Relaxed structures: SrRuFeO6

Biaxial strain was applied to SrRuFeO6 in the (0001) plane. Positive strain is tensile. The atoms and the rest of the lattice relaxed, so that the only stress is the imposed one.

SrRuFeO6 (P-31c), spin-polarized, relaxed in HSE06:
{"group": "P-31c", "cell": {"a": 4.994, "c": 10.85}, "sites": [["Fe", "2c", "1/3", "2/3", 0.25], ["O", "12i", 0.0133, 0.3816, 0.346], ["Ru", "2d", "1/3", "2/3", 0.75], ["Sr", "2b", 0, 0, 0]]}

SrRuFeO6 (P-31c), -1.5% biaxial strain in the (0001) plane, spin-polarized, relaxed in HSE06:
{"group": "P-31c", "cell": {"a": 4.919, "c": 11.011}, "sites": [["Fe", "2c", "1/3", "2/3", 0.25], ["O", "12i", 0.0137, 0.3788, 0.3456], ["Ru", "2d", "1/3", "2/3", 0.75], ["Sr", "2b", 0, 0, 0]]}

SrRuFeO6 (P-31c), -1.5% biaxial strain in the (0001) plane, spin-polarized, relaxed in PBEsol (doubtful):
{"group": "P-31c", "cell": {"a": 4.965, "c": 10.643}, "sites": [["Fe", "2c", "1/3", "2/3", 0.25], ["O", "12i", 0.0114, 0.386, 0.3477], ["Ru", "2d", "1/3", "2/3", 0.75], ["Sr", "2b", 0, 0, 0]]}

SrRuFeO6 (P-31c), -1.5% biaxial strain in the (0001) plane, spin-polarized, relaxed in r2SCAN:
{"group": "P-31c", "cell": {"a": 4.936, "c": 11.019}, "sites": [["Fe", "2c", "1/3", "2/3", 0.25], ["O", "12i", 0.0143, 0.3775, 0.3462], ["Ru", "2d", "1/3", "2/3", 0.75], ["Sr", "2b", 0, 0, 0]]}

SrRuFeO6 (P-31c), -3% biaxial strain in the (0001) plane, spin-polarized, relaxed in HSE06:
{"group": "P-31c", "cell": {"a": 4.844, "c": 11.171}, "sites": [["Fe", "2c", "1/3", "2/3", 0.25], ["O", "12i", 0.0142, 0.3757, 0.3451], ["Ru", "2d", "1/3", "2/3", 0.75], ["Sr", "2b", 0, 0, 0]]}

SrRuFeO6 (P-31c), -3% biaxial strain in the (0001) plane, spin-polarized, relaxed in PBEsol (doubtful):
{"group": "P-31c", "cell": {"a": 4.889, "c": 10.845}, "sites": [["Fe", "2c", "1/3", "2/3", 0.25], ["O", "12i", 0.0116, 0.3827, 0.3473], ["Ru", "2d", "1/3", "2/3", 0.75], ["Sr", "2b", 0, 0, 0]]}

SrRuFeO6 (P-31c), -3% biaxial strain in the (0001) plane, spin-polarized, relaxed in r2SCAN:
{"group": "P-31c", "cell": {"a": 4.861, "c": 11.191}, "sites": [["Fe", "2c", "1/3", "2/3", 0.25], ["O", "12i", 0.0146, 0.3742, 0.3457], ["Ru", "2d", "1/3", "2/3", 0.75], ["Sr", "2b", 0, 0, 0]]}

SrRuFeO6 (P-31c), -4.5% biaxial strain in the (0001) plane, spin-polarized, relaxed in HSE06:
{"group": "P-31c", "cell": {"a": 4.769, "c": 11.328}, "sites": [["Fe", "2c", "1/3", "2/3", 0.25], ["O", "12i", 0.0145, 0.3725, 0.3447], ["Ru", "2d", "1/3", "2/3", 0.75], ["Sr", "2b", 0, 0, 0]]}

SrRuFeO6 (P-31c), -4.5% biaxial strain in the (0001) plane, spin-polarized, relaxed in PBEsol (doubtful):
{"group": "P-31c", "cell": {"a": 4.813, "c": 11.05}, "sites": [["Fe", "2c", "1/3", "2/3", 0.25], ["O", "12i", 0.0118, 0.3786, 0.3467], ["Ru", "2d", "1/3", "2/3", 0.75], ["Sr", "2b", 0, 0, 0]]}

SrRuFeO6 (P-31c), -4.5% biaxial strain in the (0001) plane, spin-polarized, relaxed in r2SCAN:
{"group": "P-31c", "cell": {"a": 4.785, "c": 11.361}, "sites": [["Fe", "2c", "1/3", "2/3", 0.25], ["O", "12i", 0.0149, 0.3708, 0.3452], ["Ru", "2d", "1/3", "2/3", 0.75], ["Sr", "2b", 0, 0, 0]]}

SrRuFeO6 (P-31c), -4.5% biaxial strain in the (0001) plane, other dimensions held, spin-polarized, relaxed in HSE06:
{"group": "P-31c", "cell": {"a": 4.769, "c": 10.85}, "sites": [["Fe", "2c", "1/3", "2/3", 0.25], ["O", "12i", 0.0149, 0.375, 0.348], ["Ru", "2d", "1/3", "2/3", 0.75], ["Sr", "2b", 0, 0, 0]]}

SrRuFeO6 (P-31c), -4.5% biaxial strain in the (0001) plane, other dimensions held, spin-polarized, relaxed in PBEsol (doubtful):
{"group": "P-31c", "cell": {"a": 4.813, "c": 10.453}, "sites": [["Fe", "2c", "1/3", "2/3", 0.25], ["O", "12i", 0.0121, 0.3833, 0.3513], ["Ru", "2d", "1/3", "2/3", 0.75], ["Sr", "2b", 0, 0, 0]]}

SrRuFeO6 (P-31c), -4.5% biaxial strain in the (0001) plane, other dimensions held, spin-polarized, relaxed in r2SCAN:
{"group": "P-31c", "cell": {"a": 4.785, "c": 10.846}, "sites": [["Fe", "2c", "1/3", "2/3", 0.25], ["O", "12i", 0.0152, 0.374, 0.3489], ["Ru", "2d", "1/3", "2/3", 0.75], ["Sr", "2b", 0, 0, 0]]}
